Relaxed structures: CuZn2P2O8

In CuZn2P2O8, one Zn atom in 4 was replaced by Mg, Ga or Hg. All runs used one cell of 26 atoms, in which the atoms and the lattice relaxed.

CuZn2P2O8 (P-1), spin-polarized, relaxed in PBEsol:
{"group": "P-1", "cell": {"a": 4.859, "b": 5.216, "c": 6.501, "alpha": 71.47, "beta": 86.75, "gamma": 67.71}, "sites": [["Cu", "1a", 0, 0, 0], ["O", "2i", 0.1433, 0.6649, 0.6575], ["O", "2i", 0.2334, 0.2231, 0.9927], ["O", "2i", 0.3354, 0.6377, 0.1718], ["O", "2i", 0.4027, 0.1521, 0.6329], ["P", "2i", 0.3577, 0.3532, 0.7743], ["Zn", "2i", 0.2819, 0.2517, 0.3083]]}

Mg substituting for Zn in CuZn2P2O8 (P-1), 1 in 4, spin-polarized, relaxed in PBEsol:
26
Lattice="-2.8888 4.8521 0.0665 -1.5496 -2.8178 6.1185 5.2678 2.0351 6.0868" pbc="T T T"
O -1.91 3.443 1.093
O 0.105 2.318 2.108
O -2.356 2.026 3.925
O 2.527 2.031 3.851
O 0.305 -0.299 4.026
Zn -1.582 0.191 4.259
Zn 0.394 5.034 4.272
P 2.756 3.283 4.736
P -2.106 3.287 4.795
O -0.571 3.439 5.105
Cu -1.542 -2.811 6.124
O 3.704 0.978 6.129
Cu 0.412 2.032 6.132
O 1.981 3.1 6.081
O -1.158 0.964 6.188
O -2.855 3.112 6.156
O 1.401 0.641 7.164
P -1.925 0.764 7.541
P 2.927 0.801 7.475
Mg 0.46 -0.99 7.999
Zn 2.395 3.891 8.018
O 0.504 4.378 8.242
O -1.691 2.023 8.411
O 3.173 2.058 8.353
O 0.731 1.733 10.152
O 2.737 0.624 11.179

Mg substituting for Zn in CuZn2P2O8 (P-1), 1 in 4, spin-polarized, relaxed in r2SCAN:
26
Lattice="-2.8972 4.8455 0.0607 -1.5391 -2.8121 6.1016 5.2751 2.0205 6.0761" pbc="T T T"
O -1.909 3.438 1.093
O 0.098 2.307 2.094
O 2.526 2.044 3.839
O -2.356 2.042 3.912
O 0.324 -0.286 4.029
Zn -1.572 0.201 4.24
Zn 0.397 5.034 4.252
P 2.764 3.284 4.723
P -2.1 3.294 4.78
O -0.573 3.428 5.083
O 3.703 0.957 6.124
Cu 0.418 2.022 6.115
O -2.85 3.113 6.129
O 1.991 3.093 6.058
O -1.158 0.956 6.176
Cu -4.43 2.036 6.165
O 1.41 0.63 7.156
P -1.923 0.754 7.518
P 2.931 0.773 7.461
Mg 0.462 -1.001 7.983
Zn 2.396 3.861 8.002
O 0.499 4.347 8.21
O 3.182 2.023 8.334
O -1.687 2.007 8.384
O 0.755 1.743 10.14
O 2.748 0.61 11.145

Mg substituting for Zn in CuZn2P2O8 (P-1), 1 in 4, spin-polarized, relaxed in HSE06:
26
Lattice="-2.8985 4.8566 0.0619 -1.5721 -2.8371 6.1657 5.2766 2.0258 6.1059" pbc="T T T"
O -1.896 3.448 1.098
O 0.126 2.337 2.087
O 2.535 2.042 3.857
O -2.368 2.032 3.959
O 0.284 -0.318 4.09
Zn -1.613 0.172 4.287
Zn 0.375 5.026 4.279
P -2.126 3.278 4.834
P 2.756 3.275 4.752
O -0.603 3.423 5.131
O 1.982 3.077 6.08
Cu -1.565 -2.834 6.171
O -1.182 0.96 6.245
O 3.698 0.97 6.175
Cu 0.402 2.017 6.161
O -2.877 3.094 6.179
O 1.406 0.626 7.204
P 2.923 0.781 7.504
P -1.946 0.753 7.581
Mg 0.454 -1.001 8.044
Zn 2.402 3.882 8.052
O 0.504 4.37 8.247
O 3.157 2.025 8.385
O -1.729 2.002 8.453
O 0.701 1.705 10.242
O 2.703 0.587 11.235

Ga substituting for Zn in CuZn2P2O8 (P-1), 1 in 4, spin-polarized, relaxed in PBEsol:
26
Lattice="-2.9658 4.8178 0.0188 -1.536 -2.8263 6.1229 5.397 1.9531 6.0949" pbc="T T T"
O -1.848 3.271 1.141
O 0.316 2.393 2.169
O 2.593 1.982 3.76
O -2.423 2.002 3.937
O 0.255 -0.293 4.046
Zn -1.63 0.182 4.252
Zn 0.391 4.982 4.279
P 2.795 3.256 4.678
P -2.166 3.287 4.767
O -0.643 3.46 5.031
O 2.046 2.987 6.01
O 0.066 -1.727 6.146
Cu 0.436 1.986 6.054
Cu 5.385 1.952 6.082
O -1.143 0.925 6.171
O 3.788 0.871 6.152
O 1.522 0.428 7.24
P 3.067 0.646 7.508
P -1.889 0.721 7.504
Ga 0.542 -1.02 7.977
Zn 2.48 3.724 7.991
O 0.625 4.224 8.239
O 3.249 1.93 8.36
O -1.745 2.035 8.365
O 0.71 1.657 10.081
O 2.775 0.584 11.095

Ga substituting for Zn in CuZn2P2O8 (P-1), 1 in 4, spin-polarized, relaxed in r2SCAN:
26
Lattice="-2.9782 4.8189 0.0138 -1.5293 -2.8252 6.1023 5.4116 1.9425 6.0793" pbc="T T T"
O -1.843 3.262 1.148
O 0.322 2.396 2.161
O 2.597 1.989 3.747
O -2.429 2.014 3.926
O 0.267 -0.291 4.039
Zn -1.623 0.19 4.233
Zn 0.396 4.983 4.256
P -2.167 3.294 4.748
P 2.804 3.256 4.659
O -0.651 3.457 5.002
Cu 0.443 1.979 6.029
O 2.057 2.989 5.982
O 0.083 -1.716 6.125
O 3.789 0.852 6.139
O -1.148 0.918 6.158
O 1.538 0.414 7.23
P 3.075 0.629 7.488
P -1.888 0.714 7.484
Ga 0.547 -1.029 7.956
Zn 2.481 3.706 7.972
O 0.623 4.215 8.207
O 3.26 1.908 8.332
O -1.749 2.028 8.33
O 0.726 1.654 10.05
O 2.783 0.578 11.049
Cu 0.892 3.929 12.176

Hg substituting for Zn in CuZn2P2O8 (P-1), 1 in 4, spin-polarized, relaxed in PBEsol:
26
Lattice="-2.8813 4.8894 0.0075 -1.5461 -2.9186 6.3351 5.3125 2.0079 6.2708" pbc="T T T"
O -1.939 3.578 1.068
O -0.143 2.176 1.932
O -2.293 1.981 3.972
O 0.309 -0.389 4.143
O 2.555 1.9 4.193
Zn -1.576 0.133 4.358
Zn 0.436 4.968 4.43
P -2.08 3.24 4.858
P 2.798 3.245 4.949
O -0.55 3.397 5.209
O -2.839 3.028 6.193
Cu -1.544 -2.848 6.341
Cu 0.432 2.042 6.32
O 2.022 3.145 6.303
O -1.132 0.904 6.377
O 3.782 0.991 6.356
O 1.482 0.7 7.292
P -1.941 0.66 7.699
P 2.998 0.813 7.692
Zn 2.492 3.915 8.238
Hg 0.507 -1.037 8.341
O 0.563 4.418 8.404
O 3.201 2.041 8.614
O -1.545 1.762 8.713
O 0.738 1.511 10.471
O 2.783 0.544 11.535

Hg substituting for Zn in CuZn2P2O8 (P-1), 1 in 4, spin-polarized, relaxed in r2SCAN:
26
Lattice="-2.8928 4.8855 -0.0052 -1.5263 -2.9174 6.323 5.326 1.9855 6.2687" pbc="T T T"
O -1.945 3.592 1.066
O -0.172 2.149 1.886
O -2.286 1.998 3.953
O 0.343 -0.377 4.146
O 2.572 1.902 4.195
Zn -1.556 0.141 4.333
Zn 0.449 4.963 4.415
P -2.066 3.248 4.838
P 2.815 3.241 4.944
O -0.542 3.381 5.186
O -2.827 3.037 6.16
Cu -1.527 -2.837 6.335
Cu 0.445 2.028 6.312
O 2.042 3.136 6.288
O -1.129 0.894 6.362
O 3.795 0.964 6.363
O 1.498 0.685 7.289
P -1.936 0.641 7.672
P 3.005 0.779 7.685
Zn 2.496 3.882 8.229
Hg 0.499 -1.068 8.348
O 0.554 4.38 8.372
O 3.214 1.997 8.606
O -1.519 1.717 8.692
O 0.777 1.504 10.463
O 2.811 0.524 11.515

Hg substituting for Zn in CuZn2P2O8 (P-1), 1 in 4, spin-polarized, relaxed in HSE06:
26
Lattice="-2.8957 4.8969 0.0129 -1.5688 -2.9249 6.3971 5.3239 2.009 6.3144" pbc="T T T"
O -1.928 3.59 1.081
O -0.116 2.202 1.929
O -2.295 1.991 4.016
O 0.29 -0.409 4.208
O 2.57 1.921 4.223
Zn -1.603 0.118 4.386
Zn 0.41 4.972 4.462
P -2.103 3.234 4.91
P 2.793 3.248 4.991
O -0.585 3.392 5.258
O -2.868 3.018 6.225
O 2.021 3.135 6.33
Cu -1.569 -2.854 6.404
O 3.78 0.999 6.432
Cu 0.422 2.038 6.381
O -1.153 0.915 6.469
O 1.49 0.701 7.372
P -1.966 0.666 7.769
P 2.997 0.813 7.75
Zn 2.494 3.922 8.304
Hg 0.495 -1.041 8.411
O 0.562 4.434 8.452
O 3.191 2.03 8.672
O -1.596 1.762 8.785
O 0.698 1.504 10.598
O 2.744 0.537 11.635
